Relaxed structures: Na3Sb

Biaxial strain was applied to Na3Sb in the (0001) plane. Positive strain is tensile. The atoms and the rest of the lattice relaxed, so that the only stress is the imposed one.

Na3Sb (P63/mmc), -0.8% biaxial strain in the (0001) plane, relaxed in PBEsol (Quantum ESPRESSO):
{"group": "P6_3/mmc", "cell": {"a": 5.273, "c": 9.469}, "sites": [["Na", "2b", 0, 0, 0.25], ["Na", "4f", "1/3", "2/3", 0.5828], ["Sb", "2c", "1/3", "2/3", 0.25]]}

Na3Sb (P63/mmc), +0.8% biaxial strain in the (0001) plane, relaxed in PBEsol (Quantum ESPRESSO):
{"group": "P6_3/mmc", "cell": {"a": 5.358, "c": 9.441}, "sites": [["Na", "2b", 0, 0, 0.25], ["Na", "4f", "1/3", "2/3", 0.5823], ["Sb", "2c", "1/3", "2/3", 0.25]]}

Na3Sb (P63/mmc), +1.6% biaxial strain in the (0001) plane, relaxed in PBEsol (Quantum ESPRESSO):
{"group": "P6_3/mmc", "cell": {"a": 5.401, "c": 9.428}, "sites": [["Na", "2b", 0, 0, 0.25], ["Na", "4f", "1/3", "2/3", 0.582], ["Sb", "2c", "1/3", "2/3", 0.25]]}

Na3Sb (P63/mmc), +1.6% biaxial strain in the (0001) plane, other dimensions held, relaxed in PBEsol (Quantum ESPRESSO):
{"group": "P6_3/mmc", "cell": {"a": 5.401, "c": 9.455}, "sites": [["Na", "2b", 0, 0, 0.25], ["Na", "4f", "1/3", "2/3", 0.582], ["Sb", "2c", "1/3", "2/3", 0.25]]}
